MgPb4S2Se3 (R3m)

The starting structure is that of PbSe (Fm-3m), with 2/5 of the Se replaced by S and 1/5 of the Pb replaced by Mg in one ordered arrangement.

Method
The geometry is from HSE06 (our DFT code, 420 eV cutoff) under symmetry constraints. Single-point runs followed with the hybrid HISS+SOC (our DFT code). Values from r2SCAN (our DFT code) follow a separate relaxation.

Computing times, on virtual CPUs of a shared AMD EPYC server
Method | k-points | One run
HSE06 (our DFT code) | 7×7×7 | 58 s on 16 CPUs
HSE06 (VASP) | 4×4×4 | not given
r2SCAN (our DFT code) | 7×7×7 | 2.6 min on 1 CPU
r2SCAN+rVV10 (our DFT code) | 7×7×7 | 88 s on 2 CPUs
TASK (VASP) | 7×7×7 | not given
HISS+SOC (our DFT code) | 4×4×4 | 4.2 min on 12 CPUs
One run is the wall time to compute the 10-atom cell from scratch, at fixed geometry with those k-points, plus any analysis of its bands, orbitals and charges, which differs between methods. Semilocal runs correct the energies, forces and stresses of HSE06 (VASP) for a coarse k-mesh, and a single run's time leaves them out.

The formation energy's elemental references include the S8 molecule. HISS is a doubly range-separated hybrid on PBE, with exact exchange only at middle range.

Properties
Property | HSE06 | r2SCAN | HISS+SOC
Band gap (eV) | 0.72 | 0.57 | 0.41
Formation energy (eV/atom) | −0.728 | −0.818 | n/a
Volume per atom (Å³) | 26.40 | 26.50 | n/a
Harmonic-mean electron mass (m_e) | n/a | 0.256 | n/a
Harmonic-mean hole mass (m_e) | n/a | 0.18 | n/a

In HSE06 the gap is indirect; the valence edge is mainly Se p, Pb s and S p; the conduction edge is mainly Pb p. TASK in the program VASP disagrees on the band gap, giving 1.29 eV. PBEsol in our DFT code disagrees on the band gap, giving 0.14 eV.

Stability
At 0 K, PBEsol in our DFT code finds no imaginary vibration at the zone centre.

Structure
Trigonal, R3m (No. 160, hexagonal axes), with a = 4.193 Å, c = 52.034 Å
Mg 3a (0, 0, 0.3986)
S 3a (0, 0, 0.4972), 3a (0, 0, 0.7074)
Se 3a (0, 0, 0.3040), 3a (0, 0, 0.8994), 3a (0, 0, 0.0941)
Pb 3a (0, 0, 0.0056), 3a (0, 0, 0.6009), 3a (0, 0, 0.1962), 3a (0, 0, 0.7966)

Mg has 3 S at 2.74 and 3 Se at 2.85 Å.